Relaxed structures: KLiPdCl6

One point defect at a time was put into KLiPdCl6: Cl interstitial; Ar interstitial. The perfect cell has 27 atoms. Its lattice was held, and the atoms relaxed.

A neutral Cl interstitial in KLiPdCl6 (P312), 27-atom cell, spin-polarized, relaxed in r2SCAN:
28
Lattice="-3.1628 -5.4781 6.9471 6.3256 0 6.9471 -3.1628 5.4781 6.9471" pbc="T T T"
Cl 2.277 0.165 4.729
Cl -1.285 1.881 4.671
Cl -1.156 -2.072 4.886
K 0.106 0 6.81
Cl 1.202 1.982 8.947
Cl -1.909 -3.516 8.965
Cl 1.03 -2.001 9.031
Cl -2.233 0.083 8.978
Cl 3.922 0.079 8.953
Cl -2.203 3.474 9.061
Pd -0.031 -3.609 10.344
Li 3.207 -1.924 10.326
Pd 3.126 1.851 10.265
Li -0.031 3.676 10.344
Li -3.269 -1.924 10.363
Pd -3.188 1.851 10.424
Cl 2.142 3.474 11.628
Cl 1.848 -3.516 11.724
Cl -1.092 -2.001 11.658
Cl -3.984 0.079 11.736
Cl 2.171 0.083 11.711
Cl -1.263 1.982 11.742
Cl 3.132 0.041 13.818
K -0.168 0 13.878
Cl 1.094 -2.072 15.803
Cl -2.339 0.165 15.96
Cl 1.224 1.881 16.018
K -0.031 0.012 20.765

A neutral Cl interstitial in KLiPdCl6 (P312), 27-atom cell, spin-polarized, relaxed in PBEsol:
28
Lattice="-3.1311 -5.4233 6.9395 6.2623 0 6.9395 -3.1311 5.4233 6.9395" pbc="T T T"
Cl -1.268 1.851 4.634
Cl 2.252 0.166 4.714
Cl -1.153 -2.08 4.898
K 0.096 -0.011 6.798
Cl -1.885 -3.464 8.95
Cl 3.868 0.054 8.938
Cl 1.179 1.965 8.932
Cl 1.033 -1.967 9.039
Cl -2.23 0.112 9.003
Cl -2.192 3.453 9.092
Pd 3.091 1.82 10.235
Pd -0.03 -3.563 10.333
Li -3.232 -1.899 10.331
Li 3.171 -1.899 10.335
Li -0.03 3.644 10.333
Pd -3.152 1.82 10.431
Cl -1.094 -1.967 11.627
Cl 2.131 3.453 11.574
Cl 1.825 -3.464 11.716
Cl -3.929 0.054 11.728
Cl 2.169 0.112 11.663
Cl -1.24 1.965 11.734
Cl 3.101 0.033 13.803
K -0.157 -0.011 13.868
Cl 1.092 -2.08 15.768
Cl -2.313 0.166 15.952
Cl 1.207 1.851 16.033
K -0.03 0.008 20.742

A neutral Ar interstitial in KLiPdCl6 (P312), 27-atom cell, relaxed in r2SCAN:
{"group": "R32", "cell": {"a": 10.956, "c": 20.841}, "sites": [["Ar", "3b", 0, 0, 0.5], ["Cl", "18f", 0.0767, 0.2098, 0.9305], ["Cl", "18f", 0.0868, 0.238, 0.2628], ["Cl", "18f", 0.1021, 0.5503, 0.282], ["K", "9e", 0, 0.6659, 0.5], ["Li", "3a", 0, 0, 0], ["Li", "6c", 0, 0, 0.3228], ["Pd", "9d", 0, 0.3235, 0]]}

A neutral Ar interstitial in KLiPdCl6 (P312), 27-atom cell, relaxed in PBEsol:
{"group": "R32", "cell": {"a": 10.847, "c": 20.818}, "sites": [["Ar", "3b", 0, 0, 0.5], ["Cl", "18f", 0.0766, 0.2092, 0.9309], ["Cl", "18f", 0.0866, 0.2373, 0.2633], ["Cl", "18f", 0.1027, 0.551, 0.2823], ["K", "9e", 0, 0.6655, 0.5], ["Li", "3a", 0, 0, 0], ["Li", "6c", 0, 0, 0.3229], ["Pd", "9d", 0, 0.3236, 0]]}
